Relaxed structures: NiTiO3

In NiTiO3, one Ni atom in 8 was replaced by Hf or Ta. All runs used one cell of 40 atoms, in which the atoms and the lattice relaxed.

NiTiO3 (R-3), spin-polarized, not the ground state, relaxed in r2SCAN0 (our DFT code):
{"group": "R-3", "cell": {"a": 5.005, "c": 13.724}, "sites": [["Ni", "6c", 0, 0, 0.1494], ["O", "18f", 0.0175, 0.3152, 0.2536], ["Ti", "6c", 0, 0, 0.3558]]}

Hf substituting for Ni in NiTiO3 (R-3), 1 in 8, spin-polarized, not the ground state, relaxed in r2SCAN (our DFT code):
{"group": "R3", "cell": {"a": 10.099, "c": 13.894}, "sites": [["Hf", "3a", 0, 0, 0.8543], ["Ni", "3a", 0, 0, 0.1498], ["Ni", "9b", 0.0022, 0.5004, 0.8499], ["Ni", "9b", 0.0052, 0.5028, 0.1497], ["O", "9b", 0.0055, 0.1809, 0.0801], ["O", "9b", 0.0069, 0.657, 0.7468], ["O", "9b", 0.007, 0.1555, 0.7468], ["O", "9b", 0.015, 0.8387, 0.5853], ["O", "9b", 0.0191, 0.3416, 0.5863], ["O", "9b", 0.1568, 0.1514, 0.2527], ["O", "9b", 0.1581, 0.6734, 0.5874], ["O", "9b", 0.1725, 0.4903, 0.0797], ["Ti", "3a", 0, 0, 0.3505], ["Ti", "3a", 0, 0, 0.6365], ["Ti", "9b", 0.1651, 0.8305, 0.6889], ["Ti", "9b", 0.1666, 0.345, 0.9828]]}

Hf substituting for Ni in NiTiO3 (R-3), 1 in 8, spin-polarized, not the ground state, relaxed in PBEsol (our DFT code):
{"group": "R3", "cell": {"a": 10.052, "c": 13.758}, "sites": [["Hf", "3a", 0, 0, 0.8528], ["Ni", "3a", 0, 0, 0.1515], ["Ni", "9b", 0.003, 0.5006, 0.849], ["Ni", "9b", 0.0033, 0.5022, 0.1506], ["O", "9b", 0.0056, 0.1803, 0.081], ["O", "9b", 0.006, 0.1552, 0.7454], ["O", "9b", 0.0062, 0.6569, 0.7479], ["O", "9b", 0.0136, 0.8366, 0.5842], ["O", "9b", 0.0185, 0.3411, 0.5854], ["O", "9b", 0.1574, 0.1511, 0.2531], ["O", "9b", 0.1578, 0.6726, 0.5879], ["O", "9b", 0.1715, 0.4913, 0.08], ["Ti", "3a", 0, 0, 0.3512], ["Ti", "3a", 0, 0, 0.6348], ["Ti", "9b", 0.165, 0.8303, 0.6883], ["Ti", "9b", 0.1658, 0.3436, 0.9838]]}

Hf substituting for Ni in NiTiO3 (R-3), 1 in 8, spin-polarized, not the ground state, relaxed in BEEF-vdW (VASP):
{"group": "R3", "cell": {"a": 10.229, "c": 14.1}, "sites": [["Hf", "3a", 0, 0, 0.8531], ["Ni", "3a", 0, 0, 0.1491], ["Ni", "9b", 0.0028, 0.5011, 0.8507], ["Ni", "9b", 0.0057, 0.5027, 0.1487], ["O", "9b", 0.0048, 0.182, 0.0801], ["O", "9b", 0.0082, 0.6578, 0.7461], ["O", "9b", 0.0096, 0.1561, 0.7472], ["O", "9b", 0.0156, 0.8398, 0.5855], ["O", "9b", 0.0183, 0.3418, 0.5872], ["O", "9b", 0.1586, 0.1494, 0.2536], ["O", "9b", 0.1603, 0.6719, 0.5885], ["O", "9b", 0.1743, 0.4915, 0.0779], ["Ti", "3a", 0, 0, 0.3519], ["Ti", "3a", 0, 0, 0.6356], ["Ti", "9b", 0.1653, 0.8304, 0.6896], ["Ti", "9b", 0.1656, 0.343, 0.9817]]}

Hf substituting for Ni in NiTiO3 (R-3), 1 in 8, spin-polarized, not the ground state, relaxed in r2SCAN+rVV10 (our DFT code):
{"group": "R3", "cell": {"a": 10.077, "c": 13.834}, "sites": [["Hf", "3a", 0, 0, 0.8544], ["Ni", "3a", 0, 0, 0.15], ["Ni", "9b", 0.0021, 0.5002, 0.85], ["Ni", "9b", 0.0049, 0.5027, 0.1495], ["O", "9b", 0.0059, 0.1807, 0.0803], ["O", "9b", 0.0066, 0.1553, 0.7467], ["O", "9b", 0.0067, 0.6569, 0.747], ["O", "9b", 0.0148, 0.8384, 0.5851], ["O", "9b", 0.0192, 0.3416, 0.586], ["O", "9b", 0.1565, 0.1517, 0.2526], ["O", "9b", 0.1579, 0.6735, 0.5873], ["O", "9b", 0.1723, 0.4902, 0.0801], ["Ti", "3a", 0, 0, 0.3507], ["Ti", "3a", 0, 0, 0.6363], ["Ti", "9b", 0.1654, 0.8306, 0.6888], ["Ti", "9b", 0.1668, 0.345, 0.9829]]}

Ta substituting for Ni in NiTiO3 (R-3), 1 in 8, spin-polarized, not the ground state, relaxed in r2SCAN (our DFT code):
{"group": "R3", "cell": {"a": 10.094, "c": 13.875}, "sites": [["Ni", "3a", 0, 0, 0.1486], ["Ni", "9b", 0.0025, 0.5012, 0.8498], ["Ni", "9b", 0.0063, 0.5038, 0.1499], ["O", "9b", 0.0061, 0.1812, 0.0797], ["O", "9b", 0.0072, 0.6566, 0.7454], ["O", "9b", 0.0073, 0.1536, 0.7505], ["O", "9b", 0.0149, 0.8375, 0.5856], ["O", "9b", 0.0188, 0.3389, 0.5874], ["O", "9b", 0.158, 0.1518, 0.252], ["O", "9b", 0.1664, 0.6708, 0.5847], ["O", "9b", 0.172, 0.4912, 0.0795], ["Ta", "3a", 0, 0, 0.8525], ["Ti", "3a", 0, 0, 0.3481], ["Ti", "3a", 0, 0, 0.6371], ["Ti", "9b", 0.0006, 0.5014, 0.3553], ["Ti", "9b", 0.165, 0.3457, 0.9846]]}

Ta substituting for Ni in NiTiO3 (R-3), 1 in 8, spin-polarized, not the ground state, relaxed in PBEsol (our DFT code):
{"group": "R3", "cell": {"a": 10.047, "c": 13.746}, "sites": [["Ni", "3a", 0, 0, 0.1512], ["Ni", "9b", 0.002, 0.5015, 0.1498], ["Ni", "9b", 0.0029, 0.5012, 0.8494], ["O", "9b", 0.005, 0.1801, 0.0813], ["O", "9b", 0.0069, 0.6576, 0.7458], ["O", "9b", 0.0086, 0.1537, 0.7483], ["O", "9b", 0.0138, 0.836, 0.5844], ["O", "9b", 0.0182, 0.3388, 0.5867], ["O", "9b", 0.1593, 0.1515, 0.2527], ["O", "9b", 0.1668, 0.6693, 0.5866], ["O", "9b", 0.1715, 0.492, 0.08], ["Ta", "3a", 0, 0, 0.8509], ["Ti", "3a", 0, 0, 0.3486], ["Ti", "3a", 0, 0, 0.6336], ["Ti", "9b", 0.1646, 0.3452, 0.9864], ["Ti", "9b", 0.1663, 0.8314, 0.687]]}

Ta substituting for Ni in NiTiO3 (R-3), 1 in 8, spin-polarized, not the ground state, relaxed in BEEF-vdW (VASP):
{"group": "R3", "cell": {"a": 10.238, "c": 14.091}, "sites": [["Ni", "3a", 0, 0, 0.148], ["Ni", "9b", 0.003, 0.5016, 0.8519], ["Ni", "9b", 0.006, 0.5031, 0.1476], ["O", "9b", 0.004, 0.1819, 0.0802], ["O", "9b", 0.0083, 0.6846, 0.0768], ["O", "9b", 0.0104, 0.1537, 0.7498], ["O", "9b", 0.0161, 0.8395, 0.5858], ["O", "9b", 0.0184, 0.3396, 0.5889], ["O", "9b", 0.1605, 0.1495, 0.2532], ["O", "9b", 0.1668, 0.1646, 0.9195], ["O", "9b", 0.1743, 0.4923, 0.0775], ["Ta", "3a", 0, 0, 0.8532], ["Ti", "3a", 0, 0, 0.3485], ["Ti", "3a", 0, 0, 0.6346], ["Ti", "9b", 0.1644, 0.3451, 0.9848], ["Ti", "9b", 0.1666, 0.8332, 0.6892]]}

Ta substituting for Ni in NiTiO3 (R-3), 1 in 8, spin-polarized, not the ground state, relaxed in r2SCAN+rVV10 (our DFT code):
{"group": "R3", "cell": {"a": 10.072, "c": 13.818}, "sites": [["Ni", "3a", 0, 0, 0.1486], ["Ni", "9b", 0.0024, 0.5011, 0.8499], ["Ni", "9b", 0.0061, 0.5038, 0.1497], ["O", "9b", 0.0063, 0.181, 0.0799], ["O", "9b", 0.0068, 0.6567, 0.7457], ["O", "9b", 0.007, 0.1536, 0.7504], ["O", "9b", 0.0146, 0.837, 0.5855], ["O", "9b", 0.0188, 0.3388, 0.5871], ["O", "9b", 0.1578, 0.1521, 0.2519], ["O", "9b", 0.166, 0.6709, 0.5849], ["O", "9b", 0.1719, 0.4911, 0.0798], ["Ta", "3a", 0, 0, 0.8524], ["Ti", "3a", 0, 0, 0.3483], ["Ti", "3a", 0, 0, 0.637], ["Ti", "9b", 0.0003, 0.5013, 0.3551], ["Ti", "9b", 0.1651, 0.3455, 0.9846]]}
